Trigonal La2AlLuO6 from first principles

La2AlLuO6 was built from La2YLuO6 (P3m1; itself made from La2O3 by substitution) by replacing Y by Al.

Structure relaxed by PBE in the program VASP. Also run on that structure: the hybrid HSE06@PBE (GPAW). Relaxed separately: the machine-learned potential SevenNet-0.

Computing times, on virtual CPUs of a shared server
Method | k-points | One run
PBE (VASP) | 8×8×2 | not given
HSE06@PBE (GPAW) | 4×4×1 | 1.8 min on 2 CPUs
SevenNet-0 | n/a | under 1 s on 1 CPU
One run is the wall time to compute the 10-atom cell from scratch, at fixed geometry with those k-points, plus any analysis of its bands, orbitals and charges, which differs between methods.

A machine-learned potential finds that this structure, once disturbed, distorts and gains at least 219 meV per atom. In PBE, the valence edge lies off the points of symmetry and was only roughly located, which at times puts the hole mass 10% or more off.

Property | Method and value
Band gap (eV) | PBE gives 2.47, HSE06@PBE gives 3.96
Formation energy (eV/atom) | PBE gives −3.056, SevenNet-0 gives −3.126
Volume per atom (Å³) | PBE gives 14.21, SevenNet-0 gives 14.10
Harmonic-mean electron mass (m_e) | PBE gives 0.573
Harmonic-mean hole mass (m_e) | PBE gives 2.53

In PBE the gap is indirect; the valence edge is mainly O p; the conduction edge is mainly Al s, O p and O s.

At 0 K, SevenNet-0 finds it unstable, with imaginary vibration at the zone centre (down to 137i cm⁻¹).

The crystal is trigonal (P3m1). Its primitive cell in POSCAR format:
La2AlLuO6
1.0
0 1.8545 -3.2121
0 1.8545 3.2121
11.9287 0 0
O Al La Lu
6 1 2 1
Direct
0.6667 0.3333 0.1556
0.3333 0.6667 0.3203
0 0 0.9867
0.6667 0.3333 0.6504
0.3333 0.6667 0.7967
0 0 0.5086
0.3333 0.6667 0.6466
0.6667 0.3333 0.4096
0.6667 0.3333 0.885
0.3333 0.6667 0.1406

La has 7 O at 2.39 to 2.87 Å; Lu has 7 O at 2.14 to 2.82 Å; Al has 4 O at 1.79 to 2.14 Å.